Tetragonal PtN2F14 from first principles

This crystal was built from NiN2F14 (I4/m) by replacing Ni by Pt.

We optimised the atoms and lattice with plane-wave HSE06+D3 in VASP, keeping the symmetry. We then ran G0W0@r2SCAN (VASP) on the result.

Computing times, on virtual CPUs of a shared Intel Xeon server
Method | k-points | One run
HSE06+D3 (VASP) | 3×3×3 | 19 min on 16 CPUs
r2SCAN+D3(BJ) (VASP) | 5×5×5 | 4.3 min on 6 CPUs
HSEsol (VASP) | 3×3×3 | 7.7 min on 16 CPUs
G0W0@r2SCAN (VASP) | 2×2×2 | 5.8 min on 16 CPUs
evGW0@r2SCAN (VASP) | 2×2×2 | 4.5 min on 16 CPUs
G0W0+BSE (VASP) | 4×4×4 | 17 min on 16 CPUs
One run is the wall time to compute the 17-atom cell from scratch, at fixed geometry with those k-points, plus any analysis of its bands, orbitals and charges, which differs between methods. Semilocal runs correct the energies, forces and stresses of HSE06+D3 (VASP) for a coarse k-mesh, and a single run's time leaves them out. The time of a method with +BSE in its name includes its semilocal bands and screening, but not the run whose gap it borrows.

The G0W0@r2SCAN gap is rough, as its basis and k-mesh aren't fully converged. Spin-orbit coupling is left out of the properties listed below, though the crystal holds Pt. HSE06+D3 (VASP): In tests on layered crystals, this functional mostly had a layer's own lattice within 1%, but put the layers 2 to 3% too far apart. The HSE06+D3 k-mesh is coarse, which can put its gap about 0.05 eV off.

The crystal is tetragonal (I4/m). Its primitive cell in extended XYZ format, in Å:
17
Lattice="-3.4738 3.4738 4.6439 3.4738 -3.4738 4.6439 3.4738 3.4738 -4.6439" pbc="T T T"
N 3.474 0 2.322
N 0 3.474 2.322
F 0 0 7.347
F 0 0 1.941
F 2.533 -1.771 4.644
F 0.941 5.245 0
F 1.702 0.941 0
F 1.771 2.533 4.644
F 2.976 -0.953 1.572
F 0.498 4.427 3.072
F -0.953 3.971 1.572
F 4.427 -0.498 3.072
F 3.971 0.953 1.572
F -0.498 2.521 3.072
F 0.953 2.976 1.572
F 2.521 0.498 3.072
Pt 0 0 0

Band gap (eV): HSE06+D3 gives 4.63, G0W0@r2SCAN gives 7.43
Volume per atom (Å³): HSE06+D3 gives 13.19

In HSE06+D3 the gap is nearly direct; the conduction edge is mainly F p and N s. In Quantum ESPRESSO, rev-vdW-DF2 gives a volume per atom of 13.16 Å³ (while in VASP it gives 12.86 Å³). The self-consistent evGW0@r2SCAN in the program VASP gives a band gap of 8.13 eV. Rev-vdW-DF2 in the program VASP disagrees on the band gap, giving 1.23 eV. SOGGA11 typically makes a semiconductor's gap 1.0 eV too narrow. SOGGA11 in the program VASP disagrees on the band gap, giving 1.52 eV. Excitons were added by the Bethe-Salpeter equation (G0W0+BSE, in VASP), on r2SCAN bands moved rigidly to the gap of G0W0@r2SCAN. In tests, such excitons' binding energies lay 10 to 90% above those of published calculations. The ions are held still. In a polar crystal their screening weakens the real binding, at times severalfold if it is well under 1 eV. The equation's k-mesh and limited bands can put its refractive index 5% off, or 10% near the absorption edge. Too narrow a borrowed gap puts the excitons too low by as much, and an index too high. In G0W0+BSE, the lowest direct exciton's binding energy is 4.36 eV, the lowest bright exciton's energy is 5.80 eV and the mean refractive index at 589 nm is 1.43. The binding energy counts from the smallest direct gap, and that exciton is dark or weak.

At 0 K, the machine-learned potential PET-OMat-S+D3(BJ) finds no imaginary vibration at the zone centre.